Relaxed structures: MoReSe4

Biaxial strain was applied to a sheet of MoReSe4 in its plane. Positive strain is tensile. Only the atoms relaxed in the strained cells.

A sheet of MoReSe4, relaxed in LDA (GPAW):
6
Lattice="5.6158 0 0 0 3.1631 0 0 0 16.4956" pbc="T T F"
Se 0.929 1.582 6.464
Se 3.76 0 6.672
Mo 0.157 0 8.248
Re 2.631 1.582 8.248
Se 3.76 0 9.824
Se 0.929 1.582 10.031

A sheet of MoReSe4, -1% biaxial strain in its plane, relaxed in LDA (GPAW):
6
Lattice="5.5614 0 0 0 3.131 0 0 0 16.4956" pbc="T T F"
Se 0.921 1.566 6.449
Se 3.725 0 6.656
Mo 0.154 0 8.248
Re 2.606 1.566 8.248
Se 3.725 0 9.839
Se 0.921 1.566 10.046

A sheet of MoReSe4, -0.5% biaxial strain in its plane, relaxed in LDA (GPAW):
6
Lattice="5.5895 0 0 0 3.1468 0 0 0 16.4956" pbc="T T F"
Se 0.925 1.573 6.456
Se 3.743 0 6.664
Mo 0.156 0 8.248
Re 2.618 1.573 8.248
Se 3.743 0 9.831
Se 0.925 1.573 10.039

A sheet of MoReSe4, +0.5% biaxial strain in its plane, relaxed in LDA (GPAW):
6
Lattice="5.6457 0 0 0 3.1785 0 0 0 16.4956" pbc="T T F"
Se 0.934 1.589 6.472
Se 3.78 0 6.68
Mo 0.159 0 8.248
Re 2.645 1.589 8.248
Se 3.78 0 9.816
Se 0.934 1.589 10.023

A sheet of MoReSe4, +1% biaxial strain in its plane, relaxed in LDA (GPAW):
6
Lattice="5.6738 0 0 0 3.1943 0 0 0 16.4956" pbc="T T F"
Se 0.939 1.597 6.481
Se 3.799 0 6.687
Mo 0.159 0 8.248
Re 2.659 1.597 8.248
Se 3.799 0 9.808
Se 0.939 1.597 10.015
